Relaxed structures: Ti2Te

In Ti2Te, every Ti atom was replaced by Cr, Zr, Sn or Hf. Each began in the structure of Ti2Te, and the atoms and the lattice relaxed within its symmetry.

Ti2Te (Cmcm), relaxed in PBEsol:
{"group": "Cmcm", "cell": {"a": 3.533, "b": 13.313, "c": 4.504}, "sites": [["Te", "4c", 0, 0.3997, 0.75], ["Ti", "4c", 0, 0.0705, 0.75], ["Ti", "4c", 0, 0.2627, 0.25]]}

Cr2Te (Cmcm), spin-polarized, unstable to distortion according to a learned potential, relaxed in PBEsol (doubtful):
{"group": "Cmcm", "cell": {"a": 3.778, "b": 15.327, "c": 3.785}, "sites": [["Cr", "4c", 0, 0.1587, 0.75], ["Cr", "4c", 0, 0.2502, 0.25], ["Te", "4c", 0, 0.3919, 0.75]]}

Zr2Te (Cmcm), relaxed in PBEsol:
{"group": "Cmcm", "cell": {"a": 3.691, "b": 14.434, "c": 4.849}, "sites": [["Te", "4c", 0, 0.4019, 0.75], ["Zr", "4c", 0, 0.0696, 0.75], ["Zr", "4c", 0, 0.2596, 0.25]]}

Sn2Te (Cmcm), unstable to distortion according to a learned potential, relaxed in PBEsol:
{"group": "Cmcm", "cell": {"a": 3.841, "b": 16.057, "c": 5.307}, "sites": [["Sn", "4c", 0, 0.0914, 0.75], ["Sn", "4c", 0, 0.2381, 0.25], ["Te", "4c", 0, 0.4134, 0.75]]}

Hf2Te (Cmcm), unstable to distortion according to a learned potential, relaxed in PBEsol:
{"group": "Cmcm", "cell": {"a": 3.591, "b": 14.363, "c": 4.916}, "sites": [["Hf", "4c", 0, 0.0706, 0.75], ["Hf", "4c", 0, 0.2596, 0.25], ["Te", "4c", 0, 0.4039, 0.75]]}

Hf2Te (Cmcm), held on the lattice of Ti2Te, relaxed in PBEsol:
{"group": "Cmcm", "cell": {"a": 3.533, "b": 13.313, "c": 4.504}, "sites": [["Hf", "4c", 0, 0.0718, 0.75], ["Hf", "4c", 0, 0.2592, 0.25], ["Te", "4c", 0, 0.4043, 0.75]]}
